Relaxed structures: Si2CGe

Films of Si2CGe with (11-20) faces were cut to different thicknesses. Each has the bulk's composition, and bare surfaces. Indices refer to the conventional cell of the ordered crystal (R3m). The in-plane lattice was held at the bulk's, and all atoms relaxed.

Si2CGe (R3m), relaxed in PBE (GPAW):
{"group": "R3m", "cell": {"a": 3.424, "c": 18.116}, "sites": [["C", "3a", 0, 0, 0.7506], ["Ge", "3a", 0, 0, 0.2551], ["Si", "3a", 0, 0, 0.3879], ["Si", "3a", 0, 0, 0.8564]]}

The (11-20) surface of Si2CGe (R3m), 3.5 Å film, relaxed in PBE (GPAW):
8
Lattice="6.3542 0.0345 0 -1.8754 5.6259 0 0 0 14.7281" pbc="T T F"
Ge 0.941 1.541 5.887
C 3.152 4.345 6.996
Si 5.42 0.492 7.166
Si 1.502 3.544 7.19
Si 2.44 0.731 7.538
Si 4.482 3.305 7.562
C 4.09 1.532 7.732
Ge 0.003 4.354 8.841
